TaNb2Ru2N5 (P3m1)

TaNb2Ru2N5 was modelled from TaNb2V2N5 (P3m1; itself made from NbN by substitution) by replacing V by Ru.

We optimised the atoms and lattice with plane-wave PBEsol in our DFT code, keeping the symmetry. We then ran the hybrid HSE06 (our DFT code) on the result. For comparison we relaxed it with the machine-learned potential SevenNet-l3i5.

Computing times, on virtual CPUs of a shared AMD EPYC server
Method | k-points | One run
PBEsol (our DFT code) | 14×14×3 | 43 s on 1 CPU
r2SCAN (our DFT code) | 14×14×3 | 73 s on 1 CPU
HSE06 (our DFT code) | 13×13×3 | 95 s on 8 CPUs
HISS (our DFT code) | 13×13×3 | 2 min on 8 CPUs
SevenNet-l3i5 | n/a | under 1 s on 1 CPU
One run is the wall time to compute the 10-atom cell from scratch, at fixed geometry with those k-points, plus any analysis of its bands, orbitals and charges, which differs between methods.

A machine-learned potential finds that this structure, once disturbed, distorts and gains at least 116 meV per atom. HSE06 tends to make a metal's bands too wide and its moments too large, so a GGA is often nearer to measurement. The density of states is a broadened average over interpolated bands, and can be 20% or more from the value at the Fermi level itself.

data_TaNb2Ru2N5
_symmetry_space_group_name_H-M 'P3m1'
_symmetry_Int_Tables_number 156
_cell_length_a 2.925
_cell_length_b 2.925
_cell_length_c 14.057
_cell_angle_alpha 90
_cell_angle_beta 90
_cell_angle_gamma 120
loop_
_atom_site_label
_atom_site_fract_x
_atom_site_fract_y
_atom_site_fract_z
N1 0 0 0.9942
N2 0 0 0.2053
N3 0 0 0.3944
N4 0 0 0.6076
N5 0 0 0.7993
Ru1 0.3333 0.6667 0.1008
Ru2 0.3333 0.6667 0.4981
Nb1 0.3333 0.6667 0.2996
Nb2 0.3333 0.6667 0.9037
Ta1 0.3333 0.6667 0.6969

At 0 K, PBEsol finds it unstable, with imaginary vibration at the zone centre (down to 184i cm⁻¹).

Property | Method and value
Formation energy (eV/atom) | PBEsol gives −0.419, SevenNet-l3i5 gives −0.373
Volume per atom (Å³) | PBEsol gives 10.41, SevenNet-l3i5 gives 10.80
Density of states at E_F (states/eV per atom) | PBEsol gives 0.82, HSE06 gives 0.63
Highest phonon at Γ (cm⁻¹) | PBEsol gives 610, SevenNet-l3i5 gives 681

It has no band gap in PBEsol, and the states at the Fermi level are mainly Ru d. It has none in HSE06 or HISS either. BEEF-vdW in the program VASP disagrees on the formation energy, giving −0.217 eV/atom.